Relaxed structures: ZnSiN2

In ZnSiN2, every Zn atom was replaced by Mg or Cd. Each began in the structure of ZnSiN2, and the atoms and the lattice relaxed within its symmetry.

ZnSiN2 (P3m1), relaxed in optB88-vdW (CP2K):
{"group": "P3m1", "cell": {"a": 3.072, "c": 5.279}, "sites": [["N", "1a", 0, 0, 0.1646], ["N", "1b", "1/3", "2/3", 0.6026], ["Si", "1a", 0, 0, 0.4778], ["Zn", "1b", "1/3", "2/3", 0.005]]}

CdSiN2 (P3m1), relaxed in optB88-vdW (CP2K):
{"group": "P3m1", "cell": {"a": 3.152, "c": 5.807}, "sites": [["Cd", "1b", "1/3", "2/3", 0.9888], ["N", "1a", 0, 0, 0.1951], ["N", "1b", "1/3", "2/3", 0.5899], ["Si", "1a", 0, 0, 0.4762]]}

CdSiN2 (P3m1), held on the lattice of ZnSiN2, relaxed in optB88-vdW (CP2K):
{"group": "P3m1", "cell": {"a": 3.071, "c": 5.283}, "sites": [["Cd", "1b", "1/3", "2/3", 0.9858], ["N", "1a", 0, 0, 0.1883], ["N", "1b", "1/3", "2/3", 0.5887], ["Si", "1a", 0, 0, 0.4872]]}
